Trigonal ZnHfCO from first principles

This crystal was built from HgZrCO (P3m1; itself made from InN by substitution) by replacing Zr by Hf, then replacing Hg by Zn.

Method
PBEsol: plane-wave DFT (GPAW), gave the structure
MACE-MPA-0: machine-learned potential, relaxed for itself

Computing times, on virtual CPUs of a shared server
Method | k-points | One run
PBEsol (GPAW) | 9×9×5 | 56 s on 2 CPUs
MACE-MPA-0 | n/a | under 1 s on 1 CPU
One run is the wall time to compute the 4-atom cell from scratch, at fixed geometry with those k-points, plus any analysis of its bands, orbitals and charges, which differs between methods.

The formation energy's elemental references include diamond-cubic C.

Properties
Property | PBEsol | MACE-MPA-0
Band gap (eV) | 0.40 | n/a
Formation energy (eV/atom) | −0.890 | −1.012
Volume per atom (Å³) | 14.14 | 14.31
Bulk modulus (GPa) | n/a | 110
Harmonic-mean electron mass (m_e) | 0.304 | n/a
Harmonic-mean hole mass (m_e) | 1.28 | n/a

In PBEsol the gap is indirect; the valence edge is mainly C p and Hf d; the conduction edge is mainly Zn s and O s. PBEsol+U in the program VASP has no result, as it relaxes the crystal to another structure.

Stability
At 0 K, MACE-MPA-0 finds no imaginary vibration in a supercell of 32 atoms.

Structure
The crystal is trigonal, P3m1 (No. 156), with a = 3.520 Å, c = 5.269 Å. Its sites are C 1a (0, 0, 0.380); O 1b (1/3, 2/3, 0.878); Hf 1b (1/3, 2/3, 0.495); Zn 1a (0, 0, 0.007). Hf has 3 C at 2.12 and 1 O at 2.02 Å; Zn has 1 C at 1.97 and 3 O at 2.14 Å.